Crystal record: AlGaNP (R3m)

AlGaNP was built from InGaNAs (R3m; itself made from InAs by substitution) by replacing As by P, then replacing In by Al.

How was it computed?
The DFT code relaxed the cell in PBEsol, with the DFT code's soft PAW datasets, plane waves to 420 eV, Gaussian smearing of 0.1 eV. A copy was also relaxed with the machine-learned potential SevenNet-l3i5 and r2SCAN.

Computing times, on virtual CPUs of a shared Intel Xeon (Granite Rapids) server
Method | k-points | One run
PBEsol | 11×11×11 | 76 s on 1 CPU
r2SCAN | 11×11×11 | 74 s on 1 CPU
SevenNet-l3i5 | n/a | under 1 s on 1 CPU
One run is the wall time to compute the 4-atom cell from scratch, at fixed geometry with those k-points, plus any analysis of its bands, orbitals and charges, which differs between methods.

The formation energy's elemental references include orthorhombic P.

Where are the atoms?
data_AlGaNP
_symmetry_space_group_name_H-M 'R3m'
_symmetry_Int_Tables_number 160
_cell_length_a 3.502
_cell_length_b 3.502
_cell_length_c 17.441
_cell_angle_alpha 90
_cell_angle_beta 90
_cell_angle_gamma 120
loop_
_atom_site_label
_atom_site_fract_x
_atom_site_fract_y
_atom_site_fract_z
N1 0 0 0.0021
Ga1 0 0 0.6358
P1 0 0 0.5021
Al1 0 0 0.11

Al has 1 N at 1.88 and 3 P at 2.27 Å; Ga has 3 N at 2.10 and 1 P at 2.33 Å.

What does the calculation predict?
Property | PBEsol | SevenNet-l3i5 | r2SCAN
Formation energy (eV/atom) | −0.395 | −0.400 | −0.492
Volume per atom (Å³) | 15.44 | 15.79 | 15.51
Bulk modulus (GPa) | 110 | 73 | n/a
Shear modulus (GPa) | 50 | 29 | n/a
Highest TO phonon at Γ (cm⁻¹) | 664 | 581 | 680

It has no band gap in PBEsol.

What is known of its stability?
At 0 K, PBEsol finds no imaginary vibration at the zone centre.